Relaxed structures: Ir2NiGe4

Films of Ir2NiGe4 were cut with (001) or (110) faces. Each has the bulk's composition, and bare surfaces. Indices refer to the conventional cell of the ordered crystal (C2/m). The in-plane lattice was held at the bulk's, and all atoms relaxed.

Ir2NiGe4 (C2/m), relaxed in PBEsol:
{"group": "C2/m", "cell": {"a": 11.569, "b": 3.568, "c": 6.123, "beta": 115.22}, "sites": [["Ge", "4i", 0.0884, 0.5, 0.2793], ["Ge", "4i", 0.1553, 0, 0.8461], ["Ir", "4i", 0.2466, 0.5, 0.6919], ["Ni", "2a", 0, 0, 0]]}

The (001) surface of Ir2NiGe4 (C2/m), 11.1 Å film, relaxed in r2SCAN:
14
Lattice="6.0923 0.0034 0 -1.0568 3.4259 0 0 0 21.9535" pbc="T T F"
Ge 2.647 0.816 6.714
Ir 0.543 2.043 6.668
Ge 4.591 3.292 7.283
Ni 2.532 2.657 8.28
Ge 0.42 2.005 9.126
Ge 3.327 1.026 9.79
Ir 4.582 3.289 9.885
Ir 4.051 1.25 12.068
Ge 0.271 0.084 12.164
Ge 2.121 2.53 12.827
Ni 0.009 1.879 13.673
Ge 4.043 1.247 14.671
Ge 0.951 0.293 15.24
Ir 1.998 2.492 15.286

The (001) surface of Ir2NiGe4 (C2/m), 11.1 Å film, relaxed in PBEsol:
14
Lattice="6.0533 0.0002 0 -1.0518 3.4097 0 0 0 21.9535" pbc="T T F"
Ge 2.648 0.817 6.711
Ir 0.524 2.029 6.682
Ge 4.54 3.268 7.297
Ni 2.496 2.637 8.292
Ge 0.404 1.992 9.143
Ge 3.259 1.005 9.8
Ir 4.523 3.262 9.898
Ir 4.053 1.25 12.056
Ge 0.316 0.097 12.154
Ge 2.119 2.521 12.81
Ni 0.026 1.875 13.661
Ge 4.036 1.245 14.656
Ge 0.926 0.286 15.243
Ir 1.998 2.484 15.272

The (110) surface of Ir2NiGe4 (C2/m), 10.1 Å film, relaxed in r2SCAN:
21
Lattice="6.1583 -0.0172 0 -2.4947 5.5582 0 0 0 22.5356" pbc="T T F"
Ge -0.768 5.545 6.735
Ir 3.166 1.774 7.315
Ge -0.803 2.755 7.315
Ni 3.788 4.357 7.981
Ge 4.52 0.206 8.434
Ir 0.661 1.365 8.596
Ge 2.334 2.993 9.247
Ge -1.19 4.734 9.947
Ir 3.083 0.723 10.359
Ge -0.7 1.657 10.672
Ni 3.67 3.228 11.268
Ge 1.882 4.816 11.864
Ir 0.594 0.192 12.176
Ge 2.371 1.74 12.589
Ge -1.152 3.481 13.289
Ir 0.521 5.108 13.94
Ge 5.315 0.692 14.102
Ni 3.552 2.099 14.555
Ge 1.985 3.718 15.221
Ir -1.984 4.699 15.221
Ge 1.95 0.928 15.801

The (110) surface of Ir2NiGe4 (C2/m), 10.1 Å film, relaxed in PBEsol:
21
Lattice="6.123 0 0 -2.4649 5.5287 0 0 0 22.5356" pbc="T T F"
Ge -0.726 5.506 6.77
Ge -0.788 2.743 7.325
Ir 3.129 1.804 7.361
Ni 3.762 4.348 7.982
Ge 4.491 0.222 8.444
Ir 0.659 1.354 8.628
Ge 2.286 3.034 9.289
Ge -1.166 4.689 9.937
Ir 3.039 0.757 10.352
Ge -0.695 1.645 10.694
Ni 3.658 3.225 11.268
Ge 1.888 4.805 11.841
Ir 0.619 0.165 12.184
Ge 2.359 1.761 12.598
Ge -1.093 3.416 13.246
Ir 0.534 5.097 13.908
Ge 5.29 0.7 14.091
Ni 3.554 2.102 14.554
Ge 1.982 3.708 15.211
Ir -1.936 4.647 15.174
Ge 1.92 0.944 15.765
